TiNb3 (P4/nmm)

TiNb3 was modelled from TiV3 (P4/nmm) by replacing V by Nb.

Structure relaxed by PBEsol in a DFT program. Relaxed separately: the hybrid HSE06, the machine-learned potential PET-MAD-S 1.6 and r2SCAN.

Computing times, on virtual CPUs of a shared Intel Xeon server
Method | k-points | One run
PBEsol | 11×11×3 | 48 s on 1 CPU
r2SCAN | 11×11×3 | 77 s on 1 CPU
HSEsol | 9×9×3 | 56 s on 6 CPUs
HSE06 | 9×9×3 | 49 s on 6 CPUs
PET-MAD-S 1.6 | n/a | under 1 s on 1 CPU
PBEsol+DMFT (w2dynamics) | 10×10×4 | not given
One run is the wall time to compute the 8-atom cell from scratch, at fixed geometry with those k-points, plus any analysis of its bands, orbitals and charges, which differs between methods. DMFT's k-points and times are for primitive cells, which can have fewer atoms, and one run covers its bands and all the iterations of its loop.

PBEsol: This metal's shear constants change too much with the k-mesh or smearing to give. HSE06 tends to make a metal's bands too wide and its moments too large, so a GGA is often nearer to measurement. The density of states is a broadened average over interpolated bands, and can be 20% or more from the value at the Fermi level itself.

The crystal is tetragonal (P4/nmm). Its primitive cell in extended XYZ format, in Å:
8
Lattice="3.2688 0 0 0 3.2688 0 0 0 12.9195" pbc="T T T"
Ti 1.634 0 0.833
Ti 0 1.634 12.086
Nb 1.634 0 3.994
Nb 0 1.634 8.926
Nb 1.634 0 7.28
Nb 0 1.634 5.64
Nb 1.634 0 10.532
Nb 0 1.634 2.387

At 0 K, PBEsol finds an imaginary vibration in a supercell of 256 atoms, which may only come from too few k-points.

Property | PBEsol | HSE06 | PET-MAD-S 1.6 | r2SCAN
Formation energy (eV/atom) | 0.020 | 0.053 | 0.031 | 0.028
Volume per atom (Å³) | 17.26 | 17.61 | 17.97 | 17.79
Bulk modulus (GPa) | 159 | n/a | 112 | n/a
Density of states at E_F (states/eV per atom) | 1.70 | 1.26 | n/a | 1.64
Highest phonon at Γ (cm⁻¹) | 229 | n/a | 229 | n/a

It has no band gap in PBEsol, and the states at the Fermi level are mainly Nb d and Ti d. It has none in HSEsol or HSE06 either. Dynamical mean-field theory (PBEsol+DMFT in w2dynamics; U = 3 eV and J = 0.48 eV on Nb d; U = 3.7 eV and J = 0.57 eV on Ti d) describes the paramagnet at 600 K. Such results depend on U and J. The paramagnet is a Fermi liquid. It has a mass enhancement of 1.2 and no large unscreened d moment.